Monoclinic AgAuSnS2Te from first principles

AgAuSnS2Te was derived from Ag2SnS2Te (Cmc21) by replacing 50% of the Ag by Au in an ordered pattern.

How was it computed?
VASP relaxed the cell in PBEsol, with PBE PAW potentials (S, Ag, Sn_d, Te, Au), a 450 eV cutoff, Gaussian smearing of 0.02 eV. That geometry also served for the hybrid HSE06 (VASP).

Computing times, on virtual CPUs of a shared Intel Xeon server
Method | k-points | One run
PBEsol (VASP) | 4×4×4 | not given
r2SCAN (GPAW) | 4×4×4 | 7.6 min on 8 CPUs
TASK (GPAW) | 4×4×4 | 4.2 min on 6 CPUs
B3PW91 (VASP) | 2×2×2 | not given
HSE06 (VASP) | 2×2×2 | not given
One run is the wall time to compute the 12-atom cell from scratch, at fixed geometry with those k-points, plus any analysis of its bands, orbitals and charges, which differs between methods.

An atom moved by 0.9 Å as the cell relaxed, so its bonds may not be those that it was built with. Spin-orbit coupling is left out of the properties listed below, though the crystal holds Te. The formation energy's elemental references include the S8 molecule.

What does the calculation predict?
Property | PBEsol | HSE06
Band gap (eV) | 0.64 | 1.41
Formation energy (eV/atom) | −0.131 | n/a
Volume per atom (Å³) | 25.83 | n/a
Harmonic-mean electron mass (m_e) | 0.483 | n/a

In PBEsol the gap is indirect. The hybrid B3PW91 in the program VASP disagrees on the band gap, giving 1.80 eV.

What is known of its stability?
At 0 K, the machine-learned potential PET-OMAD-S+D3(BJ) finds a vibration that is very soft or unstable.

Where are the atoms?
The crystal is monoclinic (Cc). Its primitive cell in POSCAR format:
AgAuSnS2Te
1.0
6.2021 -3.5955 0.0335
6.2021 3.5955 0.0335
0.0399 0 6.9512
S Au Ag Sn Te
4 2 2 2 2
Direct
0.0165 0.2745 0.3587
0.9813 0.6742 0.8274
0.6742 0.9813 0.3274
0.2745 0.0165 0.8587
0.9758 0.4576 0.0749
0.4576 0.9758 0.5749
0.9942 0.6237 0.4589
0.6237 0.9942 0.9589
0.6701 0.3058 0.4386
0.3058 0.6701 0.9386
0.7058 0.3205 0.8425
0.3205 0.7058 0.3425